Magnetic moments of Gd3FeCo (C2/m)

The starting structure is that of Gd3CoNi (C2/m), with Ni replaced by Fe.

Method
VASP relaxed the atoms and the lattice in PBE+U, with PBE PAW potentials (Fe_pv, Co, Gd), a 520 eV cutoff, Gaussian smearing of 0.1 eV, U = 6 eV on Gd f and 7×7×3 k-points along the computed cell's own vectors. The spins are collinear and spin–orbit coupling is left out, so no moment has an orbital part. An atom's moment is the part within a sphere round it, so the atoms' moments needn't add up to the cell's. In a test, such moments on V to Ni lay typically 0.2 to 0.4 μB from measured ordered moments. In a test, a search of spin orders like the one below ended with antiparallel spins for three in four known antiferromagnets, and with parallel ones for seven in eight ferromagnets.

Computing times, on virtual CPUs of a shared Intel Xeon server
Method | k-points | Work | Runs | Total CPU time
PBE+U (VASP) | 7×7×3 | 1 cell of 10 atoms, relaxed | 10 | 120 h
A total includes any relaxation, mostly from another method's geometry, and further runs for band edges, spin states, other properties or references, whose cells and meshes can differ.

The PBE+U formation energy is against the pure elements, each relaxed by the same method, and has no fitted corrections. In a test on known compounds, such values lay typically 0.05 eV per atom from measured enthalpies, and over 0.18 in one case of ten. It doesn't show whether the crystal is stable against other compounds.

Structure
The crystal is monoclinic (C2/m). Its 10-atom cell in extended XYZ format, in Å:
10
Lattice="0 -3.9437 0 -6.7027 1.9718 0.2707 3.4837 0 -9.1488" pbc="T T T"
Fe -3.137 -1.972 -7.719
Fe -0.082 0 -1.159
Co -1.042 -1.972 -6.674
Co -2.177 0 -2.204
Gd 1.681 -1.972 -9.054
Gd -4.9 0 0.176
Gd -0.501 -1.972 -3.374
Gd -2.718 0 -5.505
Gd -4.078 -1.972 -2.699
Gd 0.859 0 -6.179

Spin moments in μB, in the same order of atoms:
PBE+U: −2.00 −2.00 −0.77 −0.77 7.12 7.12 7.08 7.08 7.13 7.13

Results
Property | Method and value
Net spin moment of the 10-atom cell | PBE+U gives 41.37 μB
Formation energy | PBE+U gives −0.052 eV/atom
Volume | PBE+U gives 23.81 Å³ per atom

In PBE+U the state given has antiparallel spins that don't cancel, and no gap or one of under 0.1 eV. Its spins started with sizes of 3 μB on Fe, 2.5 μB on Co and 7 μB on Gd. The crystal was first relaxed from a start with the spin of Gd opposed to those of the 3d metals, and one other pattern of signs was then tried at that geometry. The first state is the one given. The other had antiparallel spins that don't cancel, with a net moment of 47.06 μB for this cell, and lay 56 meV per atom of Co, Fe or Gd above it. An order that wasn't tried may lie lower. The relaxation kept the symmetry of the atoms and their starting spins. Any distortions of under 0.02 Å were then averaged out.